Computed properties of SnMo2S5Se (Cm)

This crystal was built from SnPt2S5Se (Cm; itself made from PtS2 by substitution) by replacing Pt by Ti, then replacing Ti by Mo.

Our DFT code relaxed the cell in r2SCAN+rVV10, with our DFT code's soft PAW datasets, plane waves to 500 eV, Gaussian smearing of 0.1 eV. A copy was also relaxed with rVV10 (our DFT code).

Computing times, on virtual CPUs of a shared AMD EPYC server
Method | k-points | One run
r2SCAN+rVV10 (our DFT code) | 9×9×4 | 3.9 min on 1 CPU
rVV10 (our DFT code) | 9×9×4 | 2.9 min on 1 CPU
TASK (VASP) | 9×9×4 | not given
One run is the wall time to compute the 9-atom cell from scratch, at fixed geometry with those k-points, plus any analysis of its bands, orbitals and charges, which differs between methods.

The formation energy's elemental references include the S8 molecule.

Property | Method and value
Formation energy (eV/atom) | r2SCAN+rVV10 gives −0.719, rVV10 gives −0.628
Volume per atom (Å³) | r2SCAN+rVV10 gives 20.80, rVV10 gives 21.29
Bulk modulus (GPa) | rVV10 gives 41
Shear modulus (GPa) | rVV10 gives 23

It has no band gap in r2SCAN+rVV10.

At 0 K, r2SCAN+rVV10 finds no imaginary vibration at the zone centre.

Monoclinic, Cm (No. 8), with a = 13.748 Å, b = 3.339 Å, c = 8.721 Å, β = 110.7°
S 2a (0.1931, 0, 0.172), 2a (0.8070, 0, 0.826), 2a (0.1307, 0, 0.530), 2a (0.8672, 0, 0.465), 2a (0.4835, 0, 0.213)
Se 2a (0.5209, 0, 0.784)
Sn 2a (0.9979, 0, 0.012)
Mo 2a (0.3162, 0, 0.620), 2a (0.6834, 0, 0.378)

Sn has 4 S at 2.48 to 2.55 and 2 Se at 2.70 Å.